Zr3AuZn2 (P4/mmm)

This crystal was built from Zr3PdZn2 (P4/mmm) by replacing Pd by Au.

PBEsol: plane-wave DFT (our DFT code), gave the structure
MACE-MPA-0: machine-learned potential, relaxed for itself

Computing times, on virtual CPUs of a shared AMD EPYC server
Method | k-points | One run
PBEsol (our DFT code) | 10×10×4 | 26 s on 1 CPU
OFR2 (VASP) | 10×10×4 | not given
r2SCAN (our DFT code) | 10×10×4 | 23 s on 1 CPU
HISS (our DFT code) | 8×8×3 | 58 s on 2 CPUs
HSE06 (our DFT code) | 8×8×3 | 53 s on 2 CPUs
MACE-MPA-0 | n/a | under 1 s on 1 CPU
One run is the wall time to compute the 6-atom cell from scratch, at fixed geometry with those k-points, plus any analysis of its bands, orbitals and charges, which differs between methods.

PBEsol: This metal's shear constants change too much with the k-mesh or smearing to give. The plasma energy is the unscreened one, from the bands' slopes on the Fermi surface, which was sampled on a fine grid of its own, and not on the k-mesh. It is not the plasmon's energy, which is shifted by transitions between bands. Among metals that have been measured, Drude fits to optical data mostly come within 10% of such values for simple and noble metals. They are up to about 40% lower for transition metals and their compounds, and lower still for strongly correlated ones. The mean over directions is a root mean square. Spin-orbit coupling can matter with Au: in tests on metals with 5d elements, it lowered the plasma energy by 5% typically and 17% at most. The product ρλ of resistivity and mean free path follows from the Fermi surface alone, which was sampled on a fine grid of its own, and not on the k-mesh. It assumes one mean free path λ for all electrons, and gives neither ρ nor λ by itself. The smaller it is, the less resistivity a thin film's or wire's surfaces add. As a guide to real films it is rough: among metals that have been measured, fits to resistivity against thickness match it for some, and are larger for most, at times tenfold. The mean over directions is a harmonic one. Spin-orbit coupling can matter with Au: in tests on W and Pt, it raised ρλ by 10 to 25%.

Property | Method and value
Formation energy (eV/atom) | PBEsol gives −0.359, MACE-MPA-0 gives −0.336
Volume per atom (Å³) | PBEsol gives 18.34, MACE-MPA-0 gives 19.17
Drude plasma energy (mean over directions), in eV | PBEsol gives 3.38
Resistivity times mean free path, ρλ (mean over directions), in 10⁻¹⁶ Ω m² | PBEsol gives 16.1

It has no band gap in PBEsol, and the states at the Fermi level are mainly Zr d. It has none in HISS or HSE06 either.

At 0 K, PBEsol finds an imaginary vibration in a supercell of 192 atoms, which may only come from too few k-points, though PBEsol in the program VASP finds no imaginary vibration at the zone centre.

Tetragonal, P4/mmm (No. 123), with a = 3.271 Å, c = 10.287 Å
Zn 2h (1/2, 1/2, 0.1614)
Zr 1a (0, 0, 0), 2g (0, 0, 0.3241)
Au 1d (1/2, 1/2, 1/2)